Relaxed structures: TaNbN

One point defect at a time was put into TaNbN: Ta vacancy; Nb-on-Ta antisite; C interstitial. The perfect cell has 27 atoms. Its lattice was held, and the atoms relaxed.

A neutral Ta vacancy in TaNbN (P3m1), 27-atom cell, relaxed in PBEsol (VASP):
{"group": "R3m", "cell": {"a": 9.29, "c": 14.435}, "sites": [["N", "9b", 0.2182, 0.4364, 0.2778], ["N", "9b", 0.2205, 0.441, 0.9429], ["N", "9b", 0.2209, 0.1105, 0.9435], ["Nb", "9b", 0.1082, 0.2164, 0.6907], ["Nb", "9b", 0.1109, 0.2218, 0.3633], ["Nb", "9b", 0.111, 0.5555, 0.6968], ["Ta", "3a", 0, 0, 0.1968], ["Ta", "3a", 0, 0, 0.8589], ["Ta", "18c", 0.0042, 0.3357, 0.1952]]}

A neutral Nb-on-Ta antisite in TaNbN (P3m1), 27-atom cell, relaxed in PBEsol (VASP):
{"group": "R3m", "cell": {"a": 9.29, "c": 14.435}, "sites": [["N", "9b", 0.2209, 0.4419, 0.2777], ["N", "9b", 0.2221, 0.4442, 0.9439], ["N", "9b", 0.2221, 0.1111, 0.9438], ["Nb", "3a", 0, 0, 0.5297], ["Nb", "9b", 0.1109, 0.2218, 0.3616], ["Nb", "9b", 0.111, 0.2219, 0.6942], ["Nb", "9b", 0.1111, 0.2221, 0.0282], ["Ta", "3a", 0, 0, 0.1946], ["Ta", "3a", 0, 0, 0.8608], ["Ta", "18c", 0.0002, 0.3334, 0.1944]]}

A neutral C interstitial in TaNbN (P3m1), 27-atom cell, relaxed in PBEsol (VASP):
{"group": "R3m", "cell": {"a": 9.29, "c": 14.435}, "sites": [["C", "3a", 0, 0, 0.6668], ["N", "3a", 0, 0, 0.1659], ["N", "3a", 0, 0, 0.4873], ["N", "3a", 0, 0, 0.8452], ["N", "18c", 0.0004, 0.3314, 0.1662], ["Nb", "9b", 0.2186, 0.1093, 0.583], ["Nb", "9b", 0.221, 0.1105, 0.2515], ["Nb", "9b", 0.2213, 0.4426, 0.5857], ["Ta", "9b", 0.109, 0.5545, 0.0815], ["Ta", "9b", 0.1094, 0.2187, 0.7514], ["Ta", "9b", 0.1105, 0.2211, 0.0817]]}
